Relaxed structures: WCrB8

Biaxial strain was applied to WCrB8 in the (010) plane. Positive strain is tensile. Indices refer to the conventional cell of the ordered crystal (C2/m). The atoms and the rest of the lattice relaxed, so that the only stress is the imposed one.

WCrB8 (C2/m), +0.8% biaxial strain in the (010) plane, relaxed in PBEsol (VASP):
{"group": "C2/m", "cell": {"a": 7.5, "b": 2.893, "c": 7.466, "beta": 98.54}, "sites": [["B", "4i", 0.0736, 0.5, 0.2227], ["B", "4i", 0.0746, 0, 0.741], ["B", "4i", 0.2311, 0.5, 0.0707], ["B", "4i", 0.2326, 0, 0.5837], ["Cr", "2a", 0, 0, 0], ["W", "2d", 0, 0.5, 0.5]]}

WCrB8 (C2/m), +1.6% biaxial strain in the (010) plane, relaxed in PBEsol (VASP):
{"group": "C2/m", "cell": {"a": 7.559, "b": 2.884, "c": 7.525, "beta": 98.54}, "sites": [["B", "4i", 0.0739, 0.5, 0.223], ["B", "4i", 0.0751, 0, 0.741], ["B", "4i", 0.2312, 0.5, 0.0711], ["B", "4i", 0.2328, 0, 0.5831], ["Cr", "2a", 0, 0, 0], ["W", "2d", 0, 0.5, 0.5]]}

WCrB8 (C2/m), +2.4% biaxial strain in the (010) plane, relaxed in PBEsol (VASP):
{"group": "C2/m", "cell": {"a": 7.619, "b": 2.874, "c": 7.584, "beta": 98.54}, "sites": [["B", "4i", 0.0742, 0.5, 0.2233], ["B", "4i", 0.0755, 0, 0.741], ["B", "4i", 0.2313, 0.5, 0.0716], ["B", "4i", 0.233, 0, 0.5825], ["Cr", "2a", 0, 0, 0], ["W", "2d", 0, 0.5, 0.5]]}

WCrB8 (C2/m), +2.4% biaxial strain in the (010) plane, other dimensions held, relaxed in PBEsol (VASP):
{"group": "C2/m", "cell": {"a": 7.619, "b": 2.903, "c": 7.584, "beta": 98.54}, "sites": [["B", "4i", 0.074, 0.5, 0.2232], ["B", "4i", 0.0749, 0, 0.7407], ["B", "4i", 0.2313, 0.5, 0.0711], ["B", "4i", 0.2326, 0, 0.5822], ["Cr", "2a", 0, 0, 0], ["W", "2d", 0, 0.5, 0.5]]}
